Relaxed structures: WMoSe2Te2

The amount of P in WMoSe2Te2 was varied, by putting it in place of one Se atom (next to 3 W) in cells of 24 and 12 atoms. In each cell the atoms and the lattice relaxed.

P substituting for Se (next to 3 W) in WMoSe2Te2 (P3m1), 12.5% P, spin-polarized, relaxed in rev-vdW-DF2 (VASP):
{"group": "P3m1", "cell": {"a": 6.851, "c": 13.327}, "sites": [["Mo", "1a", 0, 0, 0.7547], ["Mo", "3d", 0.5002, 0.0004, 0.7539], ["P", "1a", 0, 0, 0.3678], ["Se", "1b", "1/3", "2/3", 0.8753], ["Se", "3d", 0.3339, 0.167, 0.8756], ["Se", "3d", 0.5004, 0.0008, 0.3809], ["Te", "1a", 0, 0, 0.1163], ["Te", "1b", "1/3", "2/3", 0.6141], ["Te", "3d", 0.0011, 0.5006, 0.119], ["Te", "3d", 0.3316, 0.1658, 0.6136], ["W", "1b", "1/3", "2/3", 0.2605], ["W", "3d", 0.3287, 0.1643, 0.2608]]}
